Relaxed structures: FeZnPBr

In FeZnPBr, every Fe atom was replaced by Co or Cd. Each began in the structure of FeZnPBr, and the atoms and the lattice relaxed within its symmetry.

CdZnPBr (Cm), held on the lattice of FeZnPBr, relaxed in PBE (VASP):
{"group": "Cm", "cell": {"a": 6.909, "b": 3.451, "c": 7.134, "beta": 118.21}, "sites": [["Br", "2a", 0.3052, 0.5, 0.2481], ["Cd", "2a", 0.0049, 0, 0.959], ["P", "2a", 0.2247, 0, 0.7167], ["Zn", "2a", 0.4652, 0, 0.5763]]}
